Relaxed structures: LaCo2Si2

In LaCo2Si2, every La atom was replaced by Sc, Sr or Y. Each began in the structure of LaCo2Si2, and the atoms and the lattice relaxed within its symmetry.

ScCo2Si2 (I4/mmm), relaxed in LDA (Quantum ESPRESSO):
{"group": "I4/mmm", "cell": {"a": 3.693, "c": 9.438}, "sites": [["Co", "4d", 0, 0.5, 0.25], ["Sc", "2a", 0, 0, 0], ["Si", "4e", 0, 0, 0.3757]]}

SrCo2Si2 (I4/mmm), relaxed in PBEsol (VASP):
{"group": "I4/mmm", "cell": {"a": 3.899, "c": 10.479}, "sites": [["Co", "4d", 0, 0.5, 0.25], ["Si", "4e", 0, 0, 0.3571], ["Sr", "2a", 0, 0, 0]]}

SrCo2Si2 (I4/mmm), relaxed in LDA (Quantum ESPRESSO):
{"group": "I4/mmm", "cell": {"a": 3.857, "c": 10.388}, "sites": [["Co", "4d", 0, 0.5, 0.25], ["Si", "4e", 0, 0, 0.3569], ["Sr", "2a", 0, 0, 0]]}

SrCo2Si2 (I4/mmm), held on the lattice of LaCo2Si2, relaxed in PBEsol (VASP):
{"group": "I4/mmm", "cell": {"a": 3.929, "c": 10.084}, "sites": [["Co", "4d", 0, 0.5, 0.25], ["Si", "4e", 0, 0, 0.3604], ["Sr", "2a", 0, 0, 0]]}

SrCo2Si2 (I4/mmm), held on the lattice of LaCo2Si2, relaxed in LDA (Quantum ESPRESSO):
{"group": "I4/mmm", "cell": {"a": 3.886, "c": 10.085}, "sites": [["Co", "4d", 0, 0.5, 0.25], ["Si", "4e", 0, 0, 0.3594], ["Sr", "2a", 0, 0, 0]]}
